Relaxed structures: MgS

The outermost plane of Mg on both faces of a (001) film of MgS was replaced by Mn, Sr or Sn. The film has 8 atoms in its cell. They relaxed, at the in-plane lattice that an earlier step gave it.

A (001) film of MgS, about 10 Å thick, relaxed in PBEsol (Quantum ESPRESSO):
8
Lattice="3.6619 0 0 0 3.6619 0 0 0 20.7666" pbc="T T F"
S 0 0 6.417
Mg 1.831 1.831 6.628
Mg 0 0 9.015
S 1.831 1.831 9.128
S 0 0 11.638
Mg 1.831 1.831 11.751
Mg 0 0 14.138
S 1.831 1.831 14.35

A (001) film of MgS, about 10 Å thick, with Mn for the outermost Mg, spin-polarized, relaxed in PBEsol (Quantum ESPRESSO):
8
Lattice="3.6619 0 0 0 3.6619 0 0 0 20.9333" pbc="T T F"
S 0 0 6.538
Mn 1.831 1.831 6.758
Mg 0 0 9.089
S 1.831 1.831 9.208
S 0 0 11.726
Mg 1.831 1.831 11.844
Mn 0 0 14.176
S 1.831 1.831 14.395

A (001) film of MgS, about 10 Å thick, with Sr for the outermost Mg, relaxed in PBEsol (Quantum ESPRESSO) (doubtful):
8
Lattice="3.6619 0 0 0 3.6619 0 0 0 20.9333" pbc="T T F"
S 0 0 6.108
Sr 1.831 1.831 6.401
Mg 0 0 9.097
S 1.831 1.831 9.238
S 0 0 11.695
Mg 1.831 1.831 11.836
Sr 0 0 14.532
S 1.831 1.831 14.825

A (001) film of MgS, about 10 Å thick, with Sn for the outermost Mg, relaxed in PBEsol (Quantum ESPRESSO):
8
Lattice="3.6619 0 0 0 3.6619 0 0 0 20.9333" pbc="T T F"
Sn 1.831 1.831 5.983
S 0 0 6.747
S 1.831 1.831 9.095
Mg 0 0 9.272
Mg 1.831 1.831 11.662
S 0 0 11.838
S 1.831 1.831 14.186
Sn 0 0 14.95
